Relaxed structures: Ti3Al

Films of Ti3Al were cut with (001) or (100) faces. Each has the bulk's composition, and bare surfaces. Indices refer to the conventional cell of the ordered crystal (Pmmn). On the hexagonal axes of the simpler crystal in which Al and Ti aren't told apart, (001) is of the type {10-10} and (100) is of the type {0001}. The in-plane lattice was held at the bulk's, and all atoms relaxed.

The (001) surface of Ti3Al (Pmmn), 10.1 Å film, relaxed in r2SCAN (VASP):
16
Lattice="4.6488 0 0 0 5.5865 0 0 0 21.49" pbc="T T F"
Ti 2.324 1.269 6.574
Ti 2.324 4.317 6.574
Al 0 2.793 7.266
Ti 0 0 7.575
Ti 2.324 2.793 8.837
Al 2.324 0 9.073
Ti 0 1.377 9.931
Ti 0 4.209 9.931
Ti 2.324 1.416 11.559
Ti 2.324 4.171 11.559
Al 0 2.793 12.417
Ti 0 0 12.653
Ti 2.324 2.793 13.915
Al 2.324 0 14.224
Ti 0 1.524 14.916
Ti 0 4.063 14.916

The (001) surface of Ti3Al (Pmmn), 10.1 Å film, relaxed in PBEsol (VASP):
16
Lattice="4.6163 0 0 0 5.5545 0 0 0 21.49" pbc="T T F"
Ti 2.308 1.282 6.653
Ti 2.308 4.273 6.653
Al 0 2.777 7.298
Ti 0 0 7.608
Ti 2.308 2.777 8.875
Al 2.308 0 9.104
Ti 0 1.372 9.936
Ti 0 4.182 9.936
Ti 2.308 1.405 11.554
Ti 2.308 4.15 11.554
Al 0 2.777 12.386
Ti 0 0 12.615
Ti 2.308 2.777 13.882
Al 2.308 0 14.192
Ti 0 1.496 14.837
Ti 0 4.059 14.837

The (100) surface of Ti3Al (Pmmn), 9.2 Å film, relaxed in r2SCAN (VASP):
16
Lattice="5.5865 0 0 0 5.1248 0 0 0 19.9237" pbc="T T F"
Al 0 0.885 6.447
Ti 2.793 0.757 6.57
Ti 1.469 3.402 6.554
Ti 4.117 3.402 6.554
Ti 0 4.423 8.712
Ti 1.396 1.804 8.763
Ti 4.19 1.804 8.763
Al 2.793 4.309 8.846
Al 0 0.816 11.078
Ti 2.793 0.702 11.212
Ti 1.397 3.321 11.16
Ti 4.19 3.321 11.16
Ti 1.324 1.723 13.37
Ti 4.262 1.723 13.37
Ti 0 4.368 13.354
Al 2.793 4.24 13.477

The (100) surface of Ti3Al (Pmmn), 9.2 Å film, relaxed in PBEsol (VASP):
16
Lattice="5.5545 0 0 0 5.0457 0 0 0 19.9237" pbc="T T F"
Al 0 0.883 6.452
Ti 2.777 0.756 6.612
Ti 1.459 3.372 6.593
Ti 4.096 3.372 6.593
Ti 0 4.343 8.706
Ti 1.394 1.771 8.766
Ti 4.161 1.771 8.766
Al 2.777 4.247 8.867
Al 0 0.799 11.056
Ti 2.777 0.702 11.217
Ti 1.384 3.275 11.157
Ti 4.171 3.275 11.157
Ti 1.318 1.674 13.331
Ti 4.236 1.674 13.331
Ti 0 4.289 13.311
Al 2.777 4.162 13.472
